Computed properties of KScMg2F8 (Cm)

This crystal was built from KScZn2F8 (Cm; itself made from BaMgF4 by substitution) by replacing Zn by Mg.

GPAW relaxed the cell in PBE, with GPAW's PBE PAW data sets, plane waves to 600 eV, Gaussian smearing of 0.02 eV. A copy was also relaxed with the machine-learned potential PET-MAD-S 1.6.

Computing times, on virtual CPUs of a shared server
Method | k-points | One run
PBE (GPAW) | 6×6×4 | 3.4 min on 4 CPUs
PET-MAD-S 1.6 | n/a | under 1 s on 1 CPU
One run is the wall time to compute the 12-atom cell from scratch, at fixed geometry with those k-points, plus any analysis of its bands, orbitals and charges, which differs between methods.

A machine-learned potential finds that this structure, once disturbed, distorts and gains at least 27 meV per atom.

Property | PBE | PET-MAD-S 1.6
Band gap (eV) | 5.12 | n/a
Formation energy (eV/atom) | −3.438 | −3.770
Volume per atom (Å³) | 13.61 | 12.73

In PBE the gap is indirect; the valence edge is mainly F p; the conduction edge is mainly Sc d.

At 0 K, PET-MAD-S 1.6 finds it unstable, with imaginary vibration at the zone centre (down to 100i cm⁻¹).

The crystal is monoclinic, Cm (No. 8), with a = 15.235 Å, b = 3.834 Å, c = 5.600 Å, β = 92.7°. Its sites are F 2a (0.6145, 0, 0.271), 2a (0.4004, 0, 0.681), 2a (0.1945, 0, 0.462), 2a (0.7868, 0, 0.875), 2a (0.9745, 0, 0.995), 2a (0.0093, 0, 0.461), 2a (0.8068, 0, 0.434), 2a (0.1502, 0, 0.878); K 2a (0.3645, 0, 0.162); Sc 2a (0.6976, 0, 0.616); Mg 2a (0.0847, 0, 0.184), 2a (0.9162, 0, 0.680). K has 8 F at 2.62 to 2.93 Å; Mg has 6 F at 1.92 to 2.30 Å; Sc has 7 F at 1.95 to 2.54 Å.